Relaxed structures: Li2Ag

In Li2Ag, every Ag atom was replaced by Cu, Zn, Pd or Au. Each began in the structure of Li2Ag, and the atoms and the lattice relaxed within its symmetry.

Li2Zn (R3m), relaxed in PBE (Quantum ESPRESSO) (doubtful):
{"group": "R3m", "cell": {"a": 2.847, "c": 21.175}, "sites": [["Li", "3a", 0, 0, 0.782], ["Li", "3a", 0, 0, 0.9958], ["Zn", "3a", 0, 0, 0.2222]]}

Li2Pd (R3m), relaxed in PBE (Quantum ESPRESSO):
{"group": "R3m", "cell": {"a": 2.851, "c": 20.141}, "sites": [["Li", "3a", 0, 0, 0.7891], ["Li", "3a", 0, 0, 0.9887], ["Pd", "3a", 0, 0, 0.2222]]}

Li2Au (R3m), unstable to distortion according to a learned potential, relaxed in PBE (Quantum ESPRESSO):
{"group": "R3m", "cell": {"a": 2.995, "c": 20.051}, "sites": [["Au", "3a", 0, 0, 0.7778], ["Li", "3a", 0, 0, 0.0082], ["Li", "3a", 0, 0, 0.214]]}

Li2Zn (R3m), held on the lattice of Li2Ag, relaxed in PBE (Quantum ESPRESSO):
{"group": "R3m", "cell": {"a": 2.967, "c": 20.758}, "sites": [["Li", "3a", 0, 0, 0.0053], ["Li", "3a", 0, 0, 0.2169], ["Zn", "3a", 0, 0, 0.7778]]}
